Relaxed structures: NdNi2Sb2

Films of NdNi2Sb2 with (100) faces were cut to different thicknesses. Each has the bulk's composition, and bare surfaces. The in-plane lattice was held at the bulk's, and all atoms relaxed.

NdNi2Sb2 (P4/nmm), spin-polarized, relaxed in PBEsol (our DFT code):
{"group": "P4/nmm", "origin": 2, "cell": {"a": 4.427, "c": 9.809}, "sites": [["Nd", "2c", 0.25, 0.25, 0.7587], ["Ni", "2a", 0.25, 0.75, 0], ["Ni", "2c", 0.25, 0.25, 0.3784], ["Sb", "2b", 0.25, 0.75, 0.5], ["Sb", "2c", 0.25, 0.25, 0.127]]}

NdNi2Sb2 (P4/nmm), spin-polarized, relaxed in r2SCAN (VASP):
{"group": "P4/nmm", "origin": 2, "cell": {"a": 4.475, "c": 9.959}, "sites": [["Nd", "2c", 0.25, 0.25, 0.7598], ["Ni", "2a", 0.25, 0.75, 0], ["Ni", "2c", 0.25, 0.25, 0.3789], ["Sb", "2b", 0.25, 0.75, 0.5], ["Sb", "2c", 0.25, 0.25, 0.1267]]}

The (100) surface of NdNi2Sb2 (P4/nmm), 4.4 Å film, spin-polarized, relaxed in PBEsol (our DFT code):
10
Lattice="4.4269 0 0 0 9.8096 0 0 0 15.2148" pbc="T T F"
Sb 2.213 4.913 6.126
Sb 0 1.339 6.286
Ni 0 3.837 6.746
Nd 0 7.211 6.85
Ni 2.213 0.273 7.018
Ni 0 9.536 8.197
Nd 2.213 2.598 8.364
Ni 2.213 5.973 8.469
Sb 2.213 8.47 8.928
Sb 0 4.897 9.089
